Relaxed structures: NbMoSiC3

The Nb and Mo atoms of NbMoSiC3 were arranged in different patterns on the sites that they share. All patterns used one cell of 24 atoms with 8 of these sites, and the atoms and the lattice relaxed.

NbMoSiC3 (P3m1), P3m1 order with 14% unlike pairs, relaxed in r2SCAN (VASP):
{"group": "P3m1", "cell": {"a": 3.319, "c": 15.742}, "sites": [["C", "1a", 0, 0, 0.2179], ["C", "1a", 0, 0, 0.5382], ["C", "1b", "1/3", "2/3", 0.3601], ["C", "1b", "1/3", "2/3", 0.8807], ["C", "1c", "2/3", "1/3", 0.0325], ["C", "1c", "2/3", "1/3", 0.6968], ["Mo", "1a", 0, 0, 0.3564], ["Mo", "1b", "1/3", "2/3", 0.4918], ["Nb", "1c", "2/3", "1/3", 0.1742], ["Nb", "1c", "2/3", "1/3", 0.8331], ["Si", "1a", 0, 0, 0.6613], ["Si", "1b", "1/3", "2/3", 0.0031]]}

NbMoSiC3 (P3m1), P3m1 order with 14% unlike pairs, relaxed in PBEsol (VASP):
{"group": "P3m1", "cell": {"a": 3.305, "c": 15.637}, "sites": [["C", "1a", 0, 0, 0.2193], ["C", "1a", 0, 0, 0.5369], ["C", "1b", "1/3", "2/3", 0.3597], ["C", "1b", "1/3", "2/3", 0.8807], ["C", "1c", "2/3", "1/3", 0.033], ["C", "1c", "2/3", "1/3", 0.6966], ["Mo", "1a", 0, 0, 0.3559], ["Mo", "1b", "1/3", "2/3", 0.4913], ["Nb", "1c", "2/3", "1/3", 0.1745], ["Nb", "1c", "2/3", "1/3", 0.8328], ["Si", "1a", 0, 0, 0.6612], ["Si", "1b", "1/3", "2/3", 0.0044]]}
